Computed properties of La4CuAg2In (R-3m)

La4CuAg2In was derived from La4AuAg2In (R-3m) by replacing Au by Cu.

Method
The geometry is from r2SCAN (VASP, 500 eV cutoff) under symmetry constraints. Values from PBEsol (Quantum ESPRESSO), the machine-learned potential PET-MAD-S 1.6 and BEEF-vdW (VASP) follow a separate relaxation.

Computing times, on virtual CPUs of a shared Intel Xeon server
Method | k-points | One run
r2SCAN (VASP) | 8×8×8 | not given
PBEsol (Quantum ESPRESSO) | 8×8×8 | 9.4 min on 8 CPUs
BEEF-vdW (VASP) | 8×8×8 | not given
PET-MAD-S 1.6 | n/a | under 1 s on 1 CPU
One run is the wall time to compute the 8-atom cell from scratch, at fixed geometry with those k-points, plus any analysis of its bands, orbitals and charges, which differs between methods.

BEEF-vdW is a GGA with nonlocal correlation for dispersion forces, fitted with surface chemistry in mind. The density of states is a broadened average over interpolated bands, and can be 20% or more from the value at the Fermi level itself.

Properties
Method | Formation energy (eV/atom) | Volume per atom (Å³) | Bulk modulus (GPa) | Density of states at E_F (states/eV per atom)
r2SCAN | −0.331 | 27.59 | n/a | 0.85
PBEsol | −0.266 | 26.22 | n/a | 1.01
PET-MAD-S 1.6 | −0.328 | 27.14 | 53 | n/a
BEEF-vdW | −0.309 | 28.50 | n/a | 1.11

It has no band gap in r2SCAN.

Stability
At 0 K, PET-MAD-S 1.6 finds no imaginary vibration in a supercell of 32 atoms.

Structure
The crystal is trigonal (R-3m). Its primitive cell in extended XYZ format, in Å:
8
Lattice="-5.4009 0 0 2.7005 -4.6773 0 2.7005 1.5591 8.7372" pbc="T T T"
Ag 0 0 6.329
Ag 0 -3.118 2.408
In 2.7 -1.559 4.369
La 0 0 3.051
La 0 -3.118 5.687
La -2.7 -1.559 0.882
La 2.7 -1.559 7.855
Cu 0 0 0